Relaxed structures: ZrTiO4

Biaxial strain was applied to ZrTiO4 in the (001) plane. Positive strain is tensile. Indices refer to the conventional cell of the ordered crystal (P2/c). On the tetragonal axes of the simpler crystal in which Ti and Zr aren't told apart, (001) is of the type {001}. The atoms and the rest of the lattice relaxed, so that the only stress is the imposed one.

ZrTiO4 (P2/c), -2.4% biaxial strain in the (001) plane, relaxed in PBEsol (VASP):
{"group": "P2/c", "cell": {"a": 5.346, "b": 5.362, "c": 5.882, "beta": 116.11}, "sites": [["O", "4g", 0.1927, 0.1094, 0.6455], ["O", "4g", 0.2876, 0.3698, 0.3469], ["Ti", "2e", 0, 0.1235, 0.25], ["Zr", "2f", 0.5, 0.367, 0.75]]}

ZrTiO4 (P2/c), -1.2% biaxial strain in the (001) plane, relaxed in PBEsol (VASP):
{"group": "P2/c", "cell": {"a": 5.411, "b": 5.428, "c": 5.83, "beta": 117.16}, "sites": [["O", "4g", 0.1922, 0.1133, 0.649], ["O", "4g", 0.2875, 0.3666, 0.3416], ["Ti", "2e", 0, 0.1218, 0.25], ["Zr", "2f", 0.5, 0.3682, 0.75]]}

ZrTiO4 (P2/c), +1.2% biaxial strain in the (001) plane, relaxed in PBEsol (VASP):
{"group": "P2/c", "cell": {"a": 5.543, "b": 5.56, "c": 5.699, "beta": 118.5}, "sites": [["O", "4g", 0.196, 0.1137, 0.6557], ["O", "4g", 0.2831, 0.3667, 0.331], ["Ti", "2e", 0, 0.1224, 0.25], ["Zr", "2f", 0.5, 0.3666, 0.75]]}

ZrTiO4 (P2/c), +2.4% biaxial strain in the (001) plane, relaxed in PBEsol (VASP):
{"group": "P2/c", "cell": {"a": 5.608, "b": 5.626, "c": 5.642, "beta": 119.08}, "sites": [["O", "4g", 0.1979, 0.1135, 0.6586], ["O", "4g", 0.281, 0.3671, 0.3263], ["Ti", "2e", 0, 0.1232, 0.25], ["Zr", "2f", 0.5, 0.3654, 0.75]]}

ZrTiO4 (P2/c), +2.4% biaxial strain in the (001) plane, other dimensions held, relaxed in PBEsol (VASP):
{"group": "P2/c", "cell": {"a": 5.608, "b": 5.626, "c": 5.791, "beta": 118.39}, "sites": [["O", "4g", 0.1945, 0.1137, 0.6529], ["O", "4g", 0.2853, 0.3667, 0.3355], ["Ti", "2e", 0, 0.1219, 0.25], ["Zr", "2f", 0.5, 0.3669, 0.75]]}
